Relaxed structures: CaYNi2As2

One point defect at a time was put into CaYNi2As2: Ca vacancy; As vacancy. The perfect cell has 24 atoms. Its lattice was held, and the atoms relaxed.

A neutral Ca vacancy in CaYNi2As2 (P-3m1), 24-atom cell, relaxed in r2SCAN:
{"group": "P-3m1", "cell": {"a": 8.016, "c": 8.068}, "sites": [["As", "2d", "1/3", "2/3", 0.7473], ["As", "6i", 0.1668, 0.3335, 0.256], ["Ca", "3e", 0, 0.5, 0], ["Ni", "2d", "1/3", "2/3", 0.2657], ["Ni", "6i", 0.166, 0.3319, 0.7397], ["Y", "1b", 0, 0, 0.5], ["Y", "3f", 0, 0.5, 0.5]]}

A neutral Ca vacancy in CaYNi2As2 (P-3m1), 24-atom cell, relaxed in PBEsol:
{"group": "P-3m1", "cell": {"a": 7.975, "c": 7.952}, "sites": [["As", "2d", "1/3", "2/3", 0.7461], ["As", "6i", 0.1663, 0.3326, 0.2556], ["Ca", "3e", 0, 0.5, 0], ["Ni", "2d", "1/3", "2/3", 0.2645], ["Ni", "6i", 0.1661, 0.3323, 0.739], ["Y", "1b", 0, 0, 0.5], ["Y", "3f", 0, 0.5, 0.5]]}

A neutral As vacancy in CaYNi2As2 (P-3m1), 24-atom cell, relaxed in r2SCAN:
{"group": "P3m1", "cell": {"a": 8.016, "c": 8.068}, "sites": [["As", "1c", "2/3", "1/3", 0.7456], ["As", "3d", 0.1668, 0.3336, 0.7445], ["As", "3d", 0.501, 0.0019, 0.2552], ["Ca", "1b", "1/3", "2/3", 0.9994], ["Ca", "3d", 0.3337, 0.1669, 0.0023], ["Ni", "1a", 0, 0, 0.7295], ["Ni", "1c", "2/3", "1/3", 0.266], ["Ni", "3d", 0.166, 0.3319, 0.2665], ["Ni", "3d", 0.5003, 0.0005, 0.7359], ["Y", "1b", "1/3", "2/3", 0.4978], ["Y", "3d", 0.3335, 0.1668, 0.4975]]}

A neutral As vacancy in CaYNi2As2 (P-3m1), 24-atom cell, relaxed in PBEsol:
{"group": "P3m1", "cell": {"a": 7.975, "c": 7.952}, "sites": [["As", "1c", "2/3", "1/3", 0.7452], ["As", "3d", 0.1668, 0.3336, 0.7433], ["As", "3d", 0.5008, 0.0016, 0.2558], ["Ca", "1b", "1/3", "2/3", 0.9995], ["Ca", "3d", 0.3332, 0.1666, 0.0022], ["Ni", "1a", 0, 0, 0.7293], ["Ni", "1c", "2/3", "1/3", 0.2651], ["Ni", "3d", 0.1651, 0.3303, 0.2664], ["Ni", "3d", 0.5003, 0.0005, 0.7364], ["Y", "1b", "1/3", "2/3", 0.4979], ["Y", "3d", 0.3342, 0.1671, 0.498]]}
